Crystal record: Pb3ZnSe2Te2 (Amm2)

Pb3ZnSe2Te2 was built from Cd3ZnSe2Te2 (Amm2; itself made from CdTe by substitution) by replacing Cd by Pb.

The geometry is from r2SCAN (our DFT code, 500 eV cutoff) under symmetry constraints. Single-point runs followed with the hybrid HSE06 (VASP). Values from PBEsol (our DFT code) and the machine-learned potential PET-OMAD-S follow a separate relaxation.

Computing times, on virtual CPUs of a shared AMD EPYC server
Method | k-points | One run
r2SCAN (our DFT code) | 6×4×4 | 89 s on 1 CPU
PBEsol (our DFT code) | 6×4×4 | 48 s on 1 CPU
r2SCAN+rVV10 (our DFT code) | 6×4×4 | 40 s on 1 CPU
MN15-L (VASP) | 6×4×4 | not given
HSE06 (VASP) | 3×2×2 | not given
HISS (our DFT code) | 4×2×2 | 86 s on 1 CPU
PET-OMAD-S | n/a | under 1 s on 1 CPU
One run is the wall time to compute the 8-atom cell from scratch, at fixed geometry with those k-points, plus any analysis of its bands, orbitals and charges, which differs between methods. Semilocal runs correct the energies, forces and stresses of HISS (our DFT code) for a coarse k-mesh, and a single run's time leaves them out.

The cell's proportions changed by 74% as it relaxed. Spin-orbit coupling is left out of the properties listed below, though the crystal holds Pb and Te.

Property | Method and value
Band gap (eV) | r2SCAN gives 0.85, HSE06 gives 0.99, PBEsol gives 0.42
Formation energy (eV/atom) | r2SCAN gives −0.534, PBEsol gives −0.388, PET-OMAD-S gives −0.390
Volume per atom (Å³) | r2SCAN gives 31.40, PBEsol gives 30.00, PET-OMAD-S gives 30.02
Bulk modulus (GPa) | PBEsol gives 40, PET-OMAD-S gives 38
Shear modulus (GPa) | PBEsol gives 18, PET-OMAD-S gives 17
Debye temperature from elasticity (K) | PBEsol gives 165, PET-OMAD-S gives 159

In r2SCAN the gap is nearly direct; the valence edge is mainly Te p and Pb s; the conduction edge is mainly Pb p.

At 0 K, r2SCAN finds no imaginary vibration at the zone centre.

data_Pb3ZnSe2Te2
_symmetry_space_group_name_H-M 'Amm2'
_symmetry_Int_Tables_number 38
_cell_length_a 4.354
_cell_length_b 11.836
_cell_length_c 9.748
_cell_angle_alpha 90
_cell_angle_beta 90
_cell_angle_gamma 90
loop_
_atom_site_label
_atom_site_fract_x
_atom_site_fract_y
_atom_site_fract_z
Zn1 0.5 0 0.9653
Se1 0 0 0.3737
Se2 0 0 0.83
Pb1 0 0.2391 0.306
Pb2 0.5 0 0.5644
Te1 0.5 0.212 0.0773

Zn has 2 Se at 2.55 and 2 Te at 2.74 Å.